Crystal record: VMnPt4Al2 (P4mm)

This crystal was derived from CrMnRh4Al2 (P4/mmm) by replacing Rh by Pt, then replacing Cr by V.

Method
Our DFT code relaxed the cell in PBEsol, with our DFT code's soft PAW datasets, plane waves to 420 eV, Gaussian smearing of 0.1 eV. That geometry also served for the hybrid HSE06 (our DFT code). A copy was also relaxed with the machine-learned potential PET-OMat-S.

Computing times, on virtual CPUs of a shared AMD EPYC server
Method | k-points | One run
PBEsol (our DFT code) | 9×9×3 | 2.5 min on 1 CPU
r2SCAN (VASP) | 9×9×3 | not given
HSE06 (our DFT code) | 9×9×3 | 1.7 min on 16 CPUs
PET-OMat-S | n/a | under 1 s on 1 CPU
PBEsol+DMFT (w2dynamics) | 10×10×6 | not given
One run is the wall time to compute the 16-atom cell from scratch, at fixed geometry with those k-points, plus any analysis of its bands, orbitals and charges, which differs between methods. DMFT's k-points and times are for primitive cells, which can have fewer atoms, and one run covers its bands and all the iterations of its loop.

The relaxed crystal lies within 0.1 Å of the higher symmetry P4/mmm. In a test of crystals so near a higher symmetry, about one in twenty had stopped over 1 meV per atom short of its minimum. The formation energy's elemental references include antiferromagnetic fcc Mn. HSE06 tends to make a metal's bands too wide and its moments too large, so a GGA is often nearer to measurement. The density of states is a broadened average over interpolated bands, and can be 20% or more from the value at the Fermi level itself. Bulk VMnPt4Al2 was computed with one antiparallel order, which can lower its symmetry. At its relaxed geometry under PBEsol, the parallel order ends about 20 meV per magnetic atom higher, and no other order was tried.

Structure
The crystal is tetragonal (P4mm). Its 16-atom cell in POSCAR format:
VMnPt4Al2
1.0
3.9461 0 0
0 3.9461 0
0 0 14.6227
Al V Mn Pt
4 2 2 8
Direct
0 0 0.2496
0.5 0.5 0.0004
0 0 0.7496
0.5 0.5 0.5004
0 0 0.9996
0 0 0.4996
0.5 0.5 0.2503
0.5 0.5 0.7503
0 0.5 0.1258
0 0.5 0.3743
0.5 0 0.1258
0.5 0 0.3743
0 0.5 0.6258
0 0.5 0.8743
0.5 0 0.6258
0.5 0 0.8743

Stability
At 0 K, PET-OMat-S finds no imaginary vibration in a supercell of 64 atoms.

Properties
Method | Formation energy (eV/atom) | Volume per atom (Å³) | Bulk modulus (GPa) | Density of states within 0.4 eV of E_F (states/eV per atom)
PBEsol | −0.669 | 14.23 | n/a | 0.69
HSE06 | n/a | n/a | n/a | 0.22
PET-OMat-S | −0.700 | 14.69 | 183 | n/a

It has no band gap in PBEsol, and the states at the Fermi level are mainly V d and Pt d. It has none in HSE06 either. Dynamical mean-field theory (PBEsol+DMFT in w2dynamics; U = 6 eV and J = 0.76 eV on Mn d; U = 4.9 eV and J = 0.64 eV on V d) describes the paramagnet at 600 K. Such results depend on U and J. The paramagnet is a bad metal, in which d electrons of V and Mn scatter too strongly to form quasiparticles, so it has no mass enhancement. It has unscreened d moments of up to 3.6 μB.